Relaxed structures: Lu4Ag2LiCuS8

Biaxial strain was applied to Lu4Ag2LiCuS8 in the (001) plane. Positive strain is tensile. Indices refer to the conventional cell of the ordered crystal (Cm). The atoms and the rest of the lattice relaxed, so that the only stress is the imposed one.

Lu4Ag2LiCuS8 (Cm), -0.75% biaxial strain in the (001) plane, relaxed in PBEsol (VASP):
{"group": "Cm", "cell": {"a": 12.546, "b": 7.653, "c": 9.195, "beta": 132.87}, "sites": [["Ag", "4b", 0.3746, 0.2475, 0.3385], ["Cu", "2a", 0.1138, 0, 0.8326], ["Li", "2a", 0.1306, 0.5, 0.8383], ["Lu", "2a", 0.2541, 0, 0.5018], ["Lu", "2a", 0.2609, 0.5, 0.5011], ["Lu", "4b", 0.4926, 0.2501, 0.9975], ["S", "2a", 0.1956, 0, 0.1495], ["S", "2a", 0.1961, 0.5, 0.1522], ["S", "2a", 0.2946, 0, 0.8256], ["S", "2a", 0.3041, 0.5, 0.8217], ["S", "4b", 0.0669, 0.2514, 0.3384], ["S", "4b", 0.4672, 0.2497, 0.6809]]}

Lu4Ag2LiCuS8 (Cm), -1.5% biaxial strain in the (001) plane, relaxed in PBEsol (VASP):
{"group": "Cm", "cell": {"a": 12.452, "b": 7.596, "c": 9.193, "beta": 132.47}, "sites": [["Ag", "4b", 0.1247, 0.2532, 0.6584], ["Cu", "2a", 0.3861, 0.5, 0.1662], ["Li", "2a", 0.3689, 0, 0.1598], ["Lu", "2a", 0.2391, 0, 0.4993], ["Lu", "2a", 0.2457, 0.5, 0.4979], ["Lu", "4b", 0.0075, 0.2498, 0.0028], ["S", "2a", 0.1974, 0, 0.1807], ["S", "2a", 0.2063, 0.5, 0.176], ["S", "2a", 0.3032, 0, 0.8479], ["S", "2a", 0.3041, 0.5, 0.8515], ["S", "4b", 0.0321, 0.2509, 0.3187], ["S", "4b", 0.4342, 0.2486, 0.6637]]}

Lu4Ag2LiCuS8 (Cm), -2.25% biaxial strain in the (001) plane, relaxed in PBEsol (VASP):
{"group": "Cm", "cell": {"a": 12.357, "b": 7.538, "c": 9.205, "beta": 132.16}, "sites": [["Ag", "4b", 0.3766, 0.2458, 0.3457], ["Cu", "2a", 0.1142, 0, 0.8354], ["Li", "2a", 0.1321, 0.5, 0.843], ["Lu", "2a", 0.2541, 0, 0.5023], ["Lu", "2a", 0.2606, 0.5, 0.5], ["Lu", "4b", 0.4923, 0.2504, 0.9965], ["S", "2a", 0.1963, 0, 0.1476], ["S", "2a", 0.1979, 0.5, 0.1525], ["S", "2a", 0.2925, 0, 0.8217], ["S", "2a", 0.3008, 0.5, 0.8162], ["S", "4b", 0.0643, 0.2514, 0.3332], ["S", "4b", 0.4687, 0.2485, 0.6819]]}

Lu4Ag2LiCuS8 (Cm), -2.25% biaxial strain in the (001) plane, other dimensions held, relaxed in PBEsol (VASP):
{"group": "Cm", "cell": {"a": 12.357, "b": 7.538, "c": 9.108, "beta": 132.65}, "sites": [["Ag", "4b", 0.3751, 0.2476, 0.3413], ["Cu", "2a", 0.1138, 0, 0.8341], ["Li", "2a", 0.1309, 0.5, 0.8407], ["Lu", "2a", 0.2549, 0, 0.5014], ["Lu", "2a", 0.2619, 0.5, 0.5007], ["Lu", "4b", 0.4917, 0.2502, 0.9967], ["S", "2a", 0.1964, 0, 0.1493], ["S", "2a", 0.1969, 0.5, 0.1509], ["S", "2a", 0.2923, 0, 0.8229], ["S", "2a", 0.3003, 0.5, 0.8178], ["S", "4b", 0.0658, 0.2519, 0.3371], ["S", "4b", 0.4698, 0.2482, 0.6827]]}
